Magnetic moments of Eu8CoGa3 (P63mc)

The starting structure is that of Dy8CoGa3 (P63mc), with Dy replaced by Eu.

VASP relaxed the atoms and the lattice in PBE+U, with PBE PAW potentials (Co, Ga_d, Eu), a 520 eV cutoff, Gaussian smearing of 0.1 eV, U = 6 eV on Eu f and 3×3×4 k-points along the computed cell's own vectors. The spins are collinear and spin–orbit coupling is left out, so no moment has an orbital part. An atom's moment is the part within a sphere round it, so the atoms' moments needn't add up to the cell's. In a test, such moments on V to Ni lay typically 0.2 to 0.4 μB from measured ordered moments.

Computing times, on virtual CPUs of a shared Intel Xeon server
Method | k-points | Work | Runs | Total CPU time
PBE+U (VASP) | 3×3×4 | 1 cell of 24 atoms, relaxed | 4 | 67 h
A total includes any relaxation, mostly from another method's geometry, and further runs for band edges, spin states, other properties or references, whose cells and meshes can differ.

The PBE+U formation energy is against the pure elements, each relaxed by the same method, and has no fitted corrections. In a test on known compounds, such values lay typically 0.05 eV per atom from measured enthalpies, and over 0.18 in one case of ten. It doesn't show whether the crystal is stable against other compounds.

Property | Method and value
Net spin moment of the 24-atom cell | PBE+U gives 117.32 μB
Formation energy | PBE+U gives −0.154 eV/atom
Volume | PBE+U gives 31.98 Å³ per atom

In PBE+U the state given has antiparallel spins that don't cancel, and no gap or one of under 0.1 eV. Its spins started with sizes of 2.5 μB on Co and 7 μB on Eu. The crystal was first relaxed from a start with the spin of Eu opposed to those of the 3d metals, and one other pattern of signs was then tried at that geometry. That ended with much the same moments as the first. An order that wasn't tried may lie lower. The relaxation kept the symmetry of the atoms and their starting spins. Any distortions of under 0.02 Å were then averaged out.

The crystal is hexagonal, P63mc (No. 186), with a = 10.880 Å, c = 7.489 Å. These and the sites are of the conventional cell, and the computed one has 24 atoms.

Element | Site | Position | Spin moment in PBE+U (μB)
Co | 2b | 1/3, 2/3, 0.4328 | −1.04
Ga | 6c | 0.3316, 0.1658, 0.4623 | 0.05
Eu | 6c | 0.3471, 0.1736, 0.0187 | 6.82
Eu | 2b | 2/3, 1/3, 0.3188 | 6.80
Eu | 6c | 0.0791, 0.5396, 0.2003 | 6.83
Eu | 2a | 0, 0, 0.2417 | 6.78